Trigonal Li14Mn2O9 from first principles

The starting structure is that of Na14Cd2O9 (P-3), with Cd replaced by Mn, and Na replaced by Li.

VASP relaxed the atoms and the lattice in PBE+U, with PBE PAW potentials (Li_sv, O, Mn_pv), a 520 eV cutoff, Gaussian smearing of 0.05 eV, U = 3.9 eV on Mn d and 5×5×3 k-points along the computed cell's own vectors. r2SCAN was run once at that geometry, with no U, from the same starting spins. The spins are collinear and spin–orbit coupling is left out, so no moment has an orbital part. An atom's moment is the part within a sphere round it, so the atoms' moments needn't add up to the cell's. In a test, such moments on V to Ni lay typically 0.2 to 0.4 μB from measured ordered moments. In a test, a search of spin orders like the one below ended with antiparallel spins for three in four known antiferromagnets, and with parallel ones for seven in eight ferromagnets.

Computing times, on virtual CPUs of a shared Intel Xeon server
Method | k-points | Work | Runs | Total CPU time
PBE+U (VASP) | 5×5×3 | 1 cell of 25 atoms, relaxed | 3 | 24 min
r2SCAN (VASP) | 5×5×3 | 1 cell of 25 atoms, fixed geometry | 1 | 27 min
A total includes any relaxation, mostly from another method's geometry, and further runs for band edges, spin states, other properties or references, whose cells and meshes can differ.

The PBE+U formation energy is against the pure elements, each relaxed by the same method but with no U on Mn. It includes the fitted corrections of Wang et al. (2021) that the Materials Project uses: −0.687 eV for each O and −1.668 eV for each Mn. In a test on known compounds, such values lay typically 0.05 eV per atom from measured enthalpies, and over 0.18 in one case of ten. It doesn't show whether the crystal is stable against other compounds.

Property | Method and value
Net spin moment of the 25-atom cell | PBE+U gives 10.00 μB, r2SCAN gives 10.00 μB
Formation energy | PBE+U gives −2.035 eV/atom
Volume | PBE+U gives 9.69 Å³ per atom

In PBE+U the state given has parallel spins, and a gap at the computed k-points. Its spins started with sizes of 5 μB on Mn. The crystal was first relaxed from a start with parallel spins, and one other pattern of signs was then tried at that geometry. The first state is the one given. The other had antiparallel spins that cancel, and lay within 1 meV per atom of Mn of it, above or below. So small a difference leaves the true order open. The relaxation kept the symmetry of the atoms and their starting spins. Any distortions of under 0.02 Å were then averaged out.

The crystal is trigonal (P-3). Its 25-atom cell in POSCAR format:
Li14Mn2O9
1.0
5.8846 0 0
-2.9423 5.0962 0
0 0 8.078
Li O Mn
14 9 2
Direct
0.2918 0.3591 0.9041
0.9328 0.2918 0.0959
0.6409 0.9328 0.9041
0.6891 0.0623 0.4153
0.0672 0.7082 0.9041
0 0 0.263
0 0 0.737
0.7082 0.6409 0.0959
0.0623 0.3732 0.5847
0.3732 0.3109 0.4153
0.9377 0.6268 0.4153
0.3109 0.9377 0.5847
0.6268 0.6891 0.5847
0.3591 0.0672 0.0959
0.3101 0.98 0.3418
0.6699 0.6899 0.3418
0.02 0.3301 0.3418
0.6899 0.02 0.6582
0.3301 0.3101 0.6582
0.98 0.6699 0.6582
0 0 0
0.6667 0.3333 0.9975
0.3333 0.6667 0.0025
0.6667 0.3333 0.7491
0.3333 0.6667 0.2509

Spin moments in μB, in the same order of atoms:
PBE+U: 0.00 0.00 0.00 0.00 0.00 0.00 0.00 0.00 0.00 0.00 0.00 0.00 0.00 0.00 0.05 0.05 0.05 0.05 0.05 0.05 0.01 0.05 0.05 4.46 4.46
r2SCAN: 0.00 0.00 0.00 0.00 0.00 0.00 0.00 0.00 0.00 0.00 0.00 0.00 0.00 0.00 0.08 0.08 0.08 0.08 0.08 0.08 0.00 0.08 0.08 4.32 4.32